Crystal record: AlAu2Cu9 (P-3m1)

This crystal was built from AuCu3 (Pm-3m) by replacing 33.3% of the Au by Al in an ordered pattern.

r2SCAN: meta-GGA DFT (our DFT code), gave the structure
HSE06: hybrid DFT (our DFT code), relaxed for itself
PBEsol: plane-wave DFT (our DFT code), relaxed for itself
MACE-MPA-0: machine-learned potential, relaxed for itself

Computing times, on virtual CPUs of a shared AMD EPYC server
Method | k-points | One run
r2SCAN (our DFT code) | 8×8×5 | 75 s on 1 CPU
PBEsol (our DFT code) | 8×8×5 | 51 s on 1 CPU
MS-B86bl (VASP) | 8×8×5 | not given
r2SCAN+D4 (our DFT code) | 8×8×5 | 46 s on 1 CPU
HSE06 (our DFT code) | 8×8×5 | 91 s on 12 CPUs
MACE-MPA-0 | n/a | under 1 s on 1 CPU
One run is the wall time to compute the 12-atom cell from scratch, at fixed geometry with those k-points, plus any analysis of its bands, orbitals and charges, which differs between methods.

HSE06 tends to make a metal's bands too wide and its moments too large, so a GGA is often nearer to measurement. The density of states is a broadened average over interpolated bands, and can be 20% or more from the value at the Fermi level itself.

Trigonal, P-3m1 (No. 164), with a = 5.248 Å, c = 6.424 Å
Cu 3e (0, 1/2, 0), 6i (0.1639, 0.3277, 0.325)
Al 1a (0, 0, 0)
Au 2d (2/3, 1/3, 0.340)

At 0 K, r2SCAN finds no imaginary vibration at the zone centre. Its r2SCAN energy of mixing from AuCu3 and AlCu3 in the Pm-3m structure is +20 meV/atom.

Property | r2SCAN | HSE06 | PBEsol | MACE-MPA-0
Formation energy (eV/atom) | −0.072 | −0.092 | −0.077 | −0.072
Volume per atom (Å³) | 12.77 | 13.18 | 12.59 | 13.26
Bulk modulus (GPa) | n/a | 132 | 164 | 133
Density of states within 0.4 eV of E_F (states/eV per atom) | 0.30 | 0.25 | 0.31 | n/a
Shear modulus (GPa) | n/a | n/a | 48 | 44
Debye temperature from elasticity (K) | n/a | n/a | 301 | 291

It has no band gap in r2SCAN. It has none in HSE06 either. The force field EAM disagrees on the shear modulus, giving 21 GPa.